Relaxed structures: Ba2CaRuO6

One point defect at a time was put into Ba2CaRuO6: O vacancy (site 1 of 2); Ba vacancy; Ca-on-Ba antisite. The perfect cell has 30 atoms. Its lattice was held, and the atoms relaxed.

A neutral O vacancy (site 1 of 2) in Ba2CaRuO6 (I4/m), 30-atom cell, spin-polarized, not the ground state, relaxed in PBEsol:
29
Lattice="-5.8453 0 0 0 -5.8453 0 2.9226 -2.9226 12.4652" pbc="T T T"
Ca 0 -5.845 0.114
O -2.923 -2.923 1.894
Ba -2.923 -5.845 2.116
Ba 0 -2.923 2.116
O 0 -5.845 2.311
Ca -2.923 -2.923 4.02
Ru 0 -5.845 4.242
O -4.471 -4.468 4.268
O -1.377 -4.471 4.268
O -4.468 -1.374 4.268
O -1.374 -1.377 4.268
O 0 -5.845 6.125
Ba -2.923 -5.845 6.196
Ba 0 -2.923 6.196
O 1.603 -7.45 8.102
O -1.605 -7.448 8.102
O -1.603 -4.24 8.102
O 1.605 -4.242 8.102
Ca 0 -5.845 8.296
Ru -2.923 -2.923 8.449
O -2.923 -2.923 10.273
Ba -2.923 -5.845 10.533
O 0 -5.845 10.494
Ba 0 -2.923 10.533
O -1.357 -7.21 12.423
O 1.365 -7.202 12.423
Ru 0 -5.845 12.431
O -1.365 -4.488 12.423
O 1.357 -4.48 12.423

A neutral Ba vacancy in Ba2CaRuO6 (I4/m), 30-atom cell, spin-polarized, not the ground state, relaxed in PBEsol:
{"group": "I-4", "cell": {"a": 5.845, "c": 24.93}, "sites": [["Ba", "2a", 0, 0, 0], ["Ba", "4e", 0, 0, 0.166], ["Ba", "4e", 0, 0, 0.3377], ["Ca", "2c", 0, 0.5, 0.25], ["Ca", "4f", 0, 0.5, 0.58], ["O", "4f", 0, 0.5, 0.0108], ["O", "4f", 0, 0.5, 0.1612], ["O", "4f", 0, 0.5, 0.6734], ["O", "8g", 0.2001, 0.245, 0.7494], ["O", "8g", 0.2174, 0.2609, 0.087], ["O", "8g", 0.2275, 0.2722, 0.4125], ["Ru", "2d", 0, 0.5, 0.75], ["Ru", "4f", 0, 0.5, 0.0841]]}

A neutral Ca-on-Ba antisite in Ba2CaRuO6 (I4/m), 30-atom cell, spin-polarized, not the ground state, relaxed in PBEsol:
30
Lattice="-5.8453 0 0 0 -5.8453 0 2.9226 -2.9226 12.4652" pbc="T T T"
O -4.515 -4.052 0.138
O -2.871 -2.866 1.876
Ba -2.955 -5.88 2.043
Ba -0.031 -2.95 2.137
O -0.091 -5.974 2.231
O -4.42 -4.606 4.001
O -1.27 -4.446 4.149
Ru 0.008 -5.864 4.154
Ca -2.929 -2.947 4.159
O -4.579 -1.448 4.16
O -1.409 -1.298 4.302
O 0.118 -5.738 6.074
Ba -2.879 -5.86 6.191
Ba 0.011 -2.907 6.245
O -3.103 -3.028 6.444
O -1.361 -7.592 8.158
O 1.84 -7.149 8.314
Ca 0.022 -5.764 8.335
O -1.83 -4.434 8.288
Ru -2.92 -2.869 8.354
O 1.324 -3.881 8.716
O -2.588 -2.742 10.234
Ba -2.902 -5.83 10.377
Ca -0.19 -2.689 10.409
O -0.12 -6.14 10.525
O -1.073 -4.296 12.271
O 1.038 -7.516 12.391
Ru -0.022 -5.896 12.423
O 1.545 -4.824 12.36
Ca 2.887 -2.96 12.434
